Relaxed structures: FeIn2S4

A uniaxial stress strained FeIn2S4 along [001]. Positive strain is tensile. The atoms and the rest of the lattice relaxed, so that the only stress is the imposed one.

FeIn2S4 (Fd-3m), spin-polarized, relaxed in PBEsol:
{"group": "Fd-3m", "origin": 2, "cell": {"a": 10.5}, "sites": [["Fe", "8a", 0.125, 0.125, 0.125], ["In", "16d", 0, 0, 0.5], ["S", "32e", 0.0005, 0.0005, 0.7495]]}

FeIn2S4 (Fd-3m), +1.2% uniaxial strain along [001], spin-polarized, relaxed in PBEsol:
{"group": "I4_1/amd", "origin": 2, "cell": {"a": 7.393, "c": 10.626}, "sites": [["Fe", "4b", 0, 0.25, 0.375], ["In", "8c", 0, 0, 0], ["S", "16h", 0, 0.0003, 0.2483]]}

FeIn2S4 (Fd-3m), +2.4% uniaxial strain along [001], spin-polarized, relaxed in PBEsol:
{"group": "I4_1/amd", "origin": 2, "cell": {"a": 7.363, "c": 10.752}, "sites": [["Fe", "4b", 0, 0.25, 0.375], ["In", "8c", 0, 0, 0], ["S", "16h", 0, 0.0014, 0.2471]]}

FeIn2S4 (Fd-3m), +3.6% uniaxial strain along [001], spin-polarized, relaxed in PBEsol:
{"group": "I4_1/amd", "origin": 2, "cell": {"a": 7.335, "c": 10.878}, "sites": [["Fe", "4b", 0, 0.25, 0.375], ["In", "8c", 0, 0, 0], ["S", "16h", 0, 0.0025, 0.2461]]}

FeIn2S4 (Fd-3m), +3.6% uniaxial strain along [001], other dimensions held, spin-polarized, relaxed in PBEsol:
{"group": "Fddd", "origin": 2, "cell": {"a": 10.498, "b": 10.5, "c": 10.878}, "sites": [["Fe", "8b", 0.125, 0.125, 0.625], ["In", "16c", 0, 0, 0], ["S", "32h", 0.0003, 0.0003, 0.7531]]}
